Relaxed structures: Mo

In pure Mo, one Mo atom in 32 was replaced by Co, Zn or Pt. All runs used one cell of 32 atoms, in which the atoms and the lattice relaxed.

Co substituting for Mo in Mo (Im-3m), 1 in 32, spin-polarized, relaxed in PBEsol (Quantum ESPRESSO):
{"group": "Fm-3m", "cell": {"a": 12.476}, "sites": [["Co", "4a", 0, 0, 0], ["Mo", "4b", 0, 0, 0.5], ["Mo", "8c", 0.25, 0.25, 0.25], ["Mo", "24d", 0, 0.25, 0.25], ["Mo", "24e", 0, 0, 0.2468], ["Mo", "32f", 0.1249, 0.1249, 0.3751], ["Mo", "32f", 0.1251, 0.1251, 0.1251]]}

Zn substituting for Mo in Mo (Im-3m), 1 in 32, relaxed in PBEsol (Quantum ESPRESSO):
{"group": "Fm-3m", "cell": {"a": 12.497}, "sites": [["Mo", "4b", 0, 0, 0.5], ["Mo", "8c", 0.25, 0.25, 0.25], ["Mo", "24d", 0, 0.25, 0.25], ["Mo", "24e", 0, 0, 0.2473], ["Mo", "32f", 0.1243, 0.1243, 0.3757], ["Mo", "32f", 0.1266, 0.1266, 0.1266], ["Zn", "4a", 0, 0, 0]]}

Pt substituting for Mo in Mo (Im-3m), 1 in 32, relaxed in PBEsol (Quantum ESPRESSO):
{"group": "Fm-3m", "cell": {"a": 12.508}, "sites": [["Mo", "4b", 0, 0, 0.5], ["Mo", "8c", 0.25, 0.25, 0.25], ["Mo", "24d", 0, 0.25, 0.25], ["Mo", "24e", 0, 0, 0.2458], ["Mo", "32f", 0.1245, 0.1245, 0.3755], ["Mo", "32f", 0.1279, 0.1279, 0.1279], ["Pt", "4a", 0, 0, 0]]}
